Cd6S4TeSe (C222)

This crystal was modelled from Cd3S2Se (I-4m2; itself made from CdS by substitution) by replacing 50% of the Se by Te in an ordered pattern.

How was it computed?
PBE: plane-wave DFT (our DFT code), gave the structure
HSE06: hybrid DFT (VASP), at the PBE geometry
MACE-MPA-0: machine-learned potential, relaxed for itself
r2SCAN: meta-GGA DFT (our DFT code), relaxed for itself

Computing times, on virtual CPUs of a shared Intel Xeon (Granite Rapids) server
Method | k-points | One run
PBE (our DFT code) | 5×5×5 | 4 min on 1 CPU
r2SCAN (our DFT code) | 5×5×5 | 2.3 min on 1 CPU
HSE06 (VASP) | 3×3×3 | not given
MACE-MPA-0 | n/a | under 1 s on 1 CPU
One run is the wall time to compute the 12-atom cell from scratch, at fixed geometry with those k-points, plus any analysis of its bands, orbitals and charges, which differs between methods.

Spin-orbit coupling is left out of the properties listed below, though the crystal holds Te. The formation energy's elemental references include the S8 molecule.

Where are the atoms?
data_Cd6S4TeSe
_symmetry_space_group_name_H-M 'C222'
_symmetry_Int_Tables_number 21
_cell_length_a 6.092
_cell_length_b 18.214
_cell_length_c 6.092
_cell_angle_alpha 90
_cell_angle_beta 90
_cell_angle_gamma 90
loop_
_atom_site_label
_atom_site_fract_x
_atom_site_fract_y
_atom_site_fract_z
S1 0 0.1709 0.5
S2 0 0.3275 0
Te1 0 0.5 0.5
Se1 0 0 0
Cd1 0.2417 0.0929 0.2394
Cd2 0.25 0.25 0.7456

What does the calculation predict?
Property | Method and value
Band gap (eV) | PBE gives 0.65, HSE06 gives 1.57, r2SCAN gives 1.15
Formation energy (eV/atom) | PBE gives −0.602, MACE-MPA-0 gives −0.598
Volume per atom (Å³) | PBE gives 28.16, MACE-MPA-0 gives 28.47, r2SCAN gives 27.43
Bulk modulus (GPa) | PBE gives 48, MACE-MPA-0 gives 45
Harmonic-mean electron mass (m_e) | PBE gives 0.085
Harmonic-mean hole mass (m_e) | PBE gives 0.22

In PBE the gap is direct in this ordered cell; the valence edge is mainly Te p, S p and Se p; the conduction edge is mainly Cd s.

What is known of its stability?
At 0 K, PBE finds no imaginary vibration at the zone centre.